Relaxed structures: V10CuAu

Shear strain was applied to V10CuAu between [010] and [100]. The strain is the decrease of the right angle between them, in hundredths of a radian. Indices refer to the conventional cell of the ordered crystal (C2/m). Only the atoms relaxed in the strained cells.

V10CuAu (C2/m), relaxed in PBEsol:
{"group": "C2/m", "cell": {"a": 8.615, "b": 6.027, "c": 6.438, "beta": 109.53}, "sites": [["Au", "2b", 0, 0.5, 0], ["Cu", "2a", 0, 0, 0], ["V", "4e", 0.25, 0.25, 0], ["V", "4i", 0.1678, 0, 0.6737], ["V", "4i", 0.1683, 0.5, 0.6717], ["V", "8j", 0.0889, 0.2431, 0.3548]]}

V10CuAu (C2/m), +1.5% shear strain between [010] and [100], relaxed in r2SCAN:
{"group": "P-1", "cell": {"a": 5.269, "b": 5.344, "c": 6.468, "alpha": 73.96, "beta": 74.07, "gamma": 69.68}, "sites": [["Au", "1c", 0, 0.5, 0], ["Cu", "1d", 0.5, 0, 0], ["V", "1a", 0, 0, 0], ["V", "1e", 0.5, 0.5, 0], ["V", "2i", 0.1678, 0.6682, 0.329], ["V", "2i", 0.1681, 0.154, 0.3549], ["V", "2i", 0.3319, 0.8324, 0.6734], ["V", "2i", 0.3461, 0.3318, 0.6449]]}

V10CuAu (C2/m), +1.5% shear strain between [010] and [100], relaxed in PBEsol:
{"group": "P-1", "cell": {"a": 5.22, "b": 5.294, "c": 6.438, "alpha": 74.05, "beta": 74.16, "gamma": 69.95}, "sites": [["Au", "1c", 0, 0.5, 0], ["Cu", "1d", 0.5, 0, 0], ["V", "1a", 0, 0, 0], ["V", "1e", 0.5, 0.5, 0], ["V", "2i", 0.168, 0.1542, 0.3546], ["V", "2i", 0.1681, 0.6684, 0.3283], ["V", "2i", 0.332, 0.8323, 0.6737], ["V", "2i", 0.3457, 0.332, 0.6452]]}

V10CuAu (C2/m), +1.5% shear strain between [010] and [100], relaxed in HSE06:
{"group": "P-1", "cell": {"a": 5.297, "b": 5.372, "c": 6.406, "alpha": 73.53, "beta": 73.64, "gamma": 68.61}, "sites": [["Au", "1c", 0, 0.5, 0], ["Cu", "1d", 0.5, 0, 0], ["V", "1a", 0, 0, 0], ["V", "1e", 0.5, 0.5, 0], ["V", "2i", 0.1662, 0.6668, 0.331], ["V", "2i", 0.167, 0.152, 0.3602], ["V", "2i", 0.3315, 0.832, 0.6724], ["V", "2i", 0.348, 0.3331, 0.6395]]}

V10CuAu (C2/m), +3% shear strain between [010] and [100], relaxed in r2SCAN:
{"group": "P-1", "cell": {"a": 5.232, "b": 5.381, "c": 6.468, "alpha": 73.9, "beta": 74.12, "gamma": 69.68}, "sites": [["Au", "1c", 0, 0.5, 0], ["Cu", "1d", 0.5, 0, 0], ["V", "1a", 0, 0, 0], ["V", "1e", 0.5, 0.5, 0], ["V", "2i", 0.1676, 0.6684, 0.3289], ["V", "2i", 0.1682, 0.154, 0.3546], ["V", "2i", 0.3317, 0.8326, 0.6734], ["V", "2i", 0.346, 0.3318, 0.6451]]}

V10CuAu (C2/m), +3% shear strain between [010] and [100], relaxed in PBEsol:
{"group": "P-1", "cell": {"a": 5.183, "b": 5.331, "c": 6.438, "alpha": 73.99, "beta": 74.22, "gamma": 69.94}, "sites": [["Au", "1c", 0, 0.5, 0], ["Cu", "1d", 0.5, 0, 0], ["V", "1a", 0, 0, 0], ["V", "1e", 0.5, 0.5, 0], ["V", "2i", 0.168, 0.6686, 0.3282], ["V", "2i", 0.1681, 0.1542, 0.3543], ["V", "2i", 0.3318, 0.8325, 0.6737], ["V", "2i", 0.3456, 0.3319, 0.6453]]}

V10CuAu (C2/m), +3% shear strain between [010] and [100], relaxed in HSE06:
{"group": "P-1", "cell": {"a": 5.26, "b": 5.409, "c": 6.406, "alpha": 73.47, "beta": 73.69, "gamma": 68.61}, "sites": [["Au", "1c", 0, 0.5, 0], ["Cu", "1d", 0.5, 0, 0], ["V", "1a", 0, 0, 0], ["V", "1e", 0.5, 0.5, 0], ["V", "2i", 0.1659, 0.6671, 0.331], ["V", "2i", 0.167, 0.1521, 0.3599], ["V", "2i", 0.3313, 0.8322, 0.6724], ["V", "2i", 0.348, 0.3331, 0.6395]]}

V10CuAu (C2/m), +4.5% shear strain between [010] and [100], relaxed in r2SCAN:
{"group": "P-1", "cell": {"a": 5.195, "b": 5.419, "c": 6.468, "alpha": 73.84, "beta": 74.18, "gamma": 69.66}, "sites": [["Au", "1c", 0, 0.5, 0], ["Cu", "1d", 0.5, 0, 0], ["V", "1a", 0, 0, 0], ["V", "1e", 0.5, 0.5, 0], ["V", "2i", 0.1674, 0.6686, 0.3289], ["V", "2i", 0.1683, 0.1541, 0.3541], ["V", "2i", 0.3315, 0.8328, 0.6733], ["V", "2i", 0.3459, 0.3317, 0.6453]]}

V10CuAu (C2/m), +4.5% shear strain between [010] and [100], relaxed in PBEsol:
{"group": "P-1", "cell": {"a": 5.146, "b": 5.368, "c": 6.438, "alpha": 73.93, "beta": 74.27, "gamma": 69.93}, "sites": [["Au", "1c", 0, 0.5, 0], ["Cu", "1d", 0.5, 0, 0], ["V", "1a", 0, 0, 0], ["V", "1e", 0.5, 0.5, 0], ["V", "2i", 0.1678, 0.6688, 0.3282], ["V", "2i", 0.1682, 0.1542, 0.3539], ["V", "2i", 0.3315, 0.8327, 0.6737], ["V", "2i", 0.3455, 0.3318, 0.6456]]}

V10CuAu (C2/m), +4.5% shear strain between [010] and [100], relaxed in HSE06:
{"group": "P-1", "cell": {"a": 5.223, "b": 5.446, "c": 6.406, "alpha": 73.41, "beta": 73.74, "gamma": 68.6}, "sites": [["Au", "1c", 0, 0.5, 0], ["Cu", "1d", 0.5, 0, 0], ["V", "1a", 0, 0, 0], ["V", "1e", 0.5, 0.5, 0], ["V", "2i", 0.1656, 0.6675, 0.331], ["V", "2i", 0.1671, 0.1523, 0.3595], ["V", "2i", 0.331, 0.8324, 0.6723], ["V", "2i", 0.3479, 0.3329, 0.6397]]}
